Relaxed structures: ZnTa2N4

One point defect at a time was put into ZnTa2N4: N vacancy; Zn vacancy; Ta vacancy. The perfect cell has 28 atoms. Its lattice was held, and the atoms relaxed.

ZnTa2N4 (Fd-3m), relaxed in r2SCAN:
{"group": "Fd-3m", "origin": 2, "cell": {"a": 8.728}, "sites": [["N", "32e", 0.0109, 0.0109, 0.7391], ["Ta", "16d", 0, 0, 0.5], ["Zn", "8a", 0.125, 0.125, 0.125]]}

ZnTa2N4 (Fd-3m), relaxed in PBEsol:
{"group": "Fd-3m", "origin": 2, "cell": {"a": 8.692}, "sites": [["N", "32e", 0.0104, 0.0104, 0.7396], ["Ta", "16d", 0, 0, 0.5], ["Zn", "8a", 0.125, 0.125, 0.125]]}

ZnTa2N4 (Fd-3m), relaxed in r2SCAN+D3(BJ):
{"group": "Fd-3m", "origin": 2, "cell": {"a": 8.702}, "sites": [["N", "32e", 0.0106, 0.0106, 0.7394], ["Ta", "16d", 0, 0, 0.5], ["Zn", "8a", 0.125, 0.125, 0.125]]}

A neutral N vacancy in ZnTa2N4 (Fd-3m), 28-atom cell, relaxed in r2SCAN:
27
Lattice="0 -4.3642 -4.3642 0 -4.3642 4.3642 -8.7284 0 0" pbc="T T T"
Zn -4.335 -4.346 -4.346
N -1.033 -3.389 -3.389
Ta -7.599 -3.276 -3.276
Ta -1.106 -5.408 -3.163
N -5.572 -3.198 -3.198
Zn -2.068 -2.051 -2.051
N -1.162 -5.543 -1.178
N -7.572 -3.168 -1.198
N -5.558 -1.177 -1.177
Ta -3.386 -5.494 -1.13
Ta -5.434 -3.286 -1.08
Ta -7.537 -1.101 -1.101
Ta -1.106 -7.527 -1.043
N -5.403 -5.384 -1.019
N -3.371 -3.389 -1.023
Zn -8.685 -4.315 0.049
N -3.371 -5.387 0.975
N -5.38 -3.388 0.976
Ta -3.201 -3.318 1.046
N -7.782 -1.016 0.96
Ta -5.434 -5.444 1.078
N -7.572 -5.562 1.196
N -1.174 -3.169 1.195
N -3.172 -1.204 1.16
Zn -6.596 -2.227 2.137
N -3.172 -3.204 3.16
N -7.782 -3.405 3.348

A neutral N vacancy in ZnTa2N4 (Fd-3m), 28-atom cell, relaxed in PBEsol:
27
Lattice="0 -4.3459 -4.3459 0 -4.3459 4.3459 -8.6918 0 0" pbc="T T T"
Zn -4.32 -4.33 -4.33
N -1.028 -3.368 -3.368
Ta -7.586 -3.265 -3.265
Ta -1.106 -5.395 -3.157
N -5.544 -3.19 -3.19
Zn -2.051 -2.035 -2.035
N -1.151 -5.517 -1.171
N -7.543 -3.16 -1.187
N -5.526 -1.17 -1.17
Ta -3.35 -5.452 -1.106
Ta -5.412 -3.282 -1.088
Ta -7.497 -1.097 -1.097
Ta -1.106 -7.503 -1.049
N -5.382 -5.369 -1.023
N -3.348 -3.368 -1.023
Zn -8.653 -4.297 0.049
N -3.348 -5.369 0.978
N -5.36 -3.37 0.976
N -7.744 -1.016 0.959
Ta -5.412 -5.434 1.064
Ta -3.218 -3.288 1.057
N -3.164 -1.193 1.15
N -7.543 -5.533 1.186
N -1.167 -3.158 1.188
Zn -6.569 -2.218 2.127
N -3.164 -3.196 3.153
N -7.744 -3.387 3.33

A neutral N vacancy in ZnTa2N4 (Fd-3m), 28-atom cell, relaxed in r2SCAN+D3(BJ):
27
Lattice="0 -4.351 -4.351 0 -4.351 4.351 -8.7021 0 0" pbc="T T T"
Zn -4.325 -4.334 -4.334
N -1.032 -3.375 -3.375
Ta -7.58 -3.265 -3.265
Ta -1.103 -5.393 -3.158
N -5.553 -3.19 -3.19
Zn -2.055 -2.038 -2.038
N -1.158 -5.525 -1.174
N -7.551 -3.16 -1.192
N -5.539 -1.171 -1.171
Ta -3.371 -5.475 -1.124
Ta -5.418 -3.276 -1.078
Ta -7.517 -1.096 -1.096
Ta -1.103 -7.509 -1.042
N -5.389 -5.37 -1.019
N -3.357 -3.376 -1.024
Zn -8.662 -4.306 0.045
N -3.357 -5.375 0.975
N -5.364 -3.376 0.975
Ta -3.195 -3.306 1.045
N -7.756 -1.015 0.96
Ta -5.418 -5.429 1.075
N -7.551 -5.543 1.191
N -1.167 -3.162 1.189
N -3.165 -1.2 1.152
Zn -6.575 -2.219 2.132
N -3.165 -3.199 3.151
N -7.756 -3.392 3.336

A neutral Zn vacancy in ZnTa2N4 (Fd-3m), 28-atom cell, relaxed in r2SCAN:
{"group": "P-4m2", "cell": {"a": 6.172, "c": 8.728}, "sites": [["N", "4j", 0, 0.2292, 0.6147], ["N", "4j", 0, 0.2815, 0.1432], ["N", "4k", 0.2311, 0.5, 0.3675], ["N", "4k", 0.2709, 0.5, 0.8853], ["Ta", "4j", 0, 0.2488, 0.3707], ["Ta", "4k", 0.2449, 0.5, 0.1227], ["Zn", "1c", 0.5, 0.5, 0.5], ["Zn", "2g", 0, 0.5, 0.7527]]}

A neutral Zn vacancy in ZnTa2N4 (Fd-3m), 28-atom cell, relaxed in PBEsol:
{"group": "P-4m2", "cell": {"a": 6.146, "c": 8.692}, "sites": [["N", "4j", 0, 0.2305, 0.615], ["N", "4j", 0, 0.2802, 0.1425], ["N", "4k", 0.232, 0.5, 0.3678], ["N", "4k", 0.27, 0.5, 0.8845], ["Ta", "4j", 0, 0.2488, 0.3708], ["Ta", "4k", 0.245, 0.5, 0.1228], ["Zn", "1c", 0.5, 0.5, 0.5], ["Zn", "2g", 0, 0.5, 0.7525]]}

A neutral Zn vacancy in ZnTa2N4 (Fd-3m), 28-atom cell, relaxed in r2SCAN+D3(BJ):
{"group": "P-4m2", "cell": {"a": 6.153, "c": 8.702}, "sites": [["N", "4j", 0, 0.2298, 0.6148], ["N", "4j", 0, 0.2805, 0.1426], ["N", "4k", 0.2315, 0.5, 0.3676], ["N", "4k", 0.2705, 0.5, 0.8849], ["Ta", "4j", 0, 0.2487, 0.3706], ["Ta", "4k", 0.2449, 0.5, 0.1226], ["Zn", "1c", 0.5, 0.5, 0.5], ["Zn", "2g", 0, 0.5, 0.7526]]}

A neutral Ta vacancy in ZnTa2N4 (Fd-3m), 28-atom cell, spin-polarized, relaxed in r2SCAN:
{"group": "P2/m", "cell": {"a": 6.172, "b": 6.172, "c": 8.728, "beta": 90.0}, "sites": [["N", "2m", 0.028, 0, 0.258], ["N", "2m", 0.476, 0, 0.2403], ["N", "2n", 0.0249, 0.5, 0.2369], ["N", "2n", 0.4853, 0.5, 0.2378], ["N", "4o", 0.2222, 0.2489, 0.4876], ["N", "4o", 0.2499, 0.2735, 0.0095], ["Ta", "1b", 0, 0.5, 0], ["Ta", "1c", 0, 0, 0.5], ["Ta", "1e", 0.5, 0.5, 0], ["Ta", "4o", 0.2685, 0.2416, 0.2566], ["Zn", "2m", 0.2429, 0, 0.8746], ["Zn", "2n", 0.2446, 0.5, 0.6301]]}

A neutral Ta vacancy in ZnTa2N4 (Fd-3m), 28-atom cell, spin-polarized, relaxed in PBEsol (doubtful):
{"group": "P2/m", "cell": {"a": 6.146, "b": 6.146, "c": 8.692, "beta": 90.0}, "sites": [["N", "2m", 0.0255, 0, 0.2576], ["N", "2m", 0.4766, 0, 0.2432], ["N", "2n", 0.0225, 0.5, 0.2365], ["N", "2n", 0.4858, 0.5, 0.2388], ["N", "4o", 0.2197, 0.251, 0.4857], ["N", "4o", 0.2503, 0.272, 0.0082], ["Ta", "1b", 0, 0.5, 0], ["Ta", "1c", 0, 0, 0.5], ["Ta", "1e", 0.5, 0.5, 0], ["Ta", "4o", 0.2649, 0.2434, 0.2586], ["Zn", "2m", 0.2449, 0, 0.8744], ["Zn", "2n", 0.2453, 0.5, 0.6283]]}

A neutral Ta vacancy in ZnTa2N4 (Fd-3m), 28-atom cell, spin-polarized, relaxed in r2SCAN+D3(BJ):
{"group": "P2/m", "cell": {"a": 6.153, "b": 6.153, "c": 8.702, "beta": 90.0}, "sites": [["N", "2m", 0.0284, 0, 0.2578], ["N", "2m", 0.4778, 0, 0.2412], ["N", "2n", 0.0252, 0.5, 0.2374], ["N", "2n", 0.4864, 0.5, 0.238], ["N", "4o", 0.2229, 0.2488, 0.4883], ["N", "4o", 0.2499, 0.2728, 0.0095], ["Ta", "1b", 0, 0.5, 0], ["Ta", "1c", 0, 0, 0.5], ["Ta", "1e", 0.5, 0.5, 0], ["Ta", "4o", 0.2693, 0.2417, 0.2571], ["Zn", "2m", 0.2421, 0, 0.8745], ["Zn", "2n", 0.2443, 0.5, 0.6304]]}
